Relaxed structures: NbSiC2

The amount of Ta in NbSiC2 was varied, by putting it in place of one Nb atom (site 2 of 2) in cells of 48 and 16 atoms. In each cell the atoms and the lattice relaxed.

Ta substituting for Nb (site 2 of 2) in NbSiC2 (P63mc), 8.33% Ta, relaxed in PBEsol (VASP):
{"group": "P31m", "cell": {"a": 5.534, "c": 22.02}, "sites": [["C", "1a", 0, 0, 0.0256], ["C", "1a", 0, 0, 0.2739], ["C", "1a", 0, 0, 0.6627], ["C", "2b", "1/3", "2/3", 0.0257], ["C", "2b", "1/3", "2/3", 0.2734], ["C", "2b", "1/3", "2/3", 0.6628], ["C", "3c", 0, 0.3329, 0.1628], ["C", "3c", 0, 0.3333, 0.7734], ["C", "3c", 0, 0.3333, 0.5257], ["C", "3c", 0, 0.6667, 0.9128], ["C", "3c", 0, 0.6676, 0.4128], ["Nb", "1a", 0, 0, 0.1235], ["Nb", "2b", "1/3", "2/3", 0.1236], ["Nb", "2b", "1/3", "2/3", 0.3732], ["Nb", "3c", 0, 0.3334, 0.8732], ["Nb", "3c", 0, 0.3335, 0.6237], ["Si", "1a", 0, 0, 0.7511], ["Si", "2b", "1/3", "2/3", 0.7511], ["Si", "3c", 0, 0.3334, 0.2511], ["Si", "3c", 0, 0.6666, 0.5014], ["Si", "3c", 0, 0.6666, 0.0014], ["Ta", "1a", 0, 0, 0.3729]]}

Ta substituting for Nb (site 2 of 2) in NbSiC2 (P63mc), 25% Ta, relaxed in PBEsol (VASP):
16
Lattice="3.1952 0 0 -1.5976 2.7671 0 0 0 22.0228" pbc="T T T"
C 0 0 1.92
Nb 1.598 0.922 2.793
C 1.598 0.922 4.99
Si 0 1.845 5.481
C 0 1.845 7.426
Nb 1.598 0.922 8.287
C 1.598 0.922 10.448
Si 0 0 10.977
C 0 0 12.933
Ta 0 1.845 13.81
C 0 1.845 15.992
Si 1.598 0.922 16.495
C 1.598 0.922 18.437
Nb 0 1.845 19.303
C 0 1.845 21.458
Si 0 0 21.993
